Crystal record: LiGeSi (R3m)

LiGeSi was built from CaGeSi (R3m; itself made from CaGe2 by substitution) by replacing Ca by Li.

How was it computed?
The geometry is from PBE (our DFT code, 420 eV cutoff) under symmetry constraints. Values from the machine-learned potential PET-OMAD-S and PBEsol (VASP) follow a separate relaxation.

Computing times, on virtual CPUs of a shared Intel Xeon (Granite Rapids) server
Method | k-points | One run
PBE (our DFT code) | 11×11×11 | 18 s on 1 CPU
PBEsol (VASP) | 11×11×11 | not given
TPSS (VASP) | 11×11×11 | not given
PET-OMAD-S | n/a | under 1 s on 1 CPU
One run is the wall time to compute the 3-atom cell from scratch, at fixed geometry with those k-points, plus any analysis of its bands, orbitals and charges, which differs between methods.

The density of states is a broadened average over interpolated bands, and can be 20% or more from the value at the Fermi level itself. The Fermi velocity is from interpolated bands, which at times puts it 10 to 20% too low.

Where are the atoms?
data_LiGeSi
_symmetry_space_group_name_H-M 'R3m'
_symmetry_Int_Tables_number 160
_cell_length_a 3.871
_cell_length_b 3.871
_cell_length_c 13.308
_cell_angle_alpha 90
_cell_angle_beta 90
_cell_angle_gamma 120
loop_
_atom_site_label
_atom_site_fract_x
_atom_site_fract_y
_atom_site_fract_z
Si1 0 0 0.797
Li1 0 0 0
Ge1 0 0 0.203

What does the calculation predict?
Formation energy (eV/atom): PBE gives −0.062, PET-OMAD-S gives −0.086, PBEsol gives −0.069
Volume per atom (Å³): PBE gives 19.19, PET-OMAD-S gives 18.43, PBEsol gives 18.58
Bulk modulus (GPa): PET-OMAD-S gives 34
Density of states at E_F (states/eV per atom): PBE gives 0.29, PBEsol gives 0.29
Mean Fermi velocity (10⁵ m/s): PBE gives 7.5, PBEsol gives 7.7

It has no band gap in PBE, and the states at the Fermi level are mainly Si p and Ge p.

What is known of its stability?
At 0 K, PET-OMAD-S finds no imaginary vibration in a supercell of 24 atoms.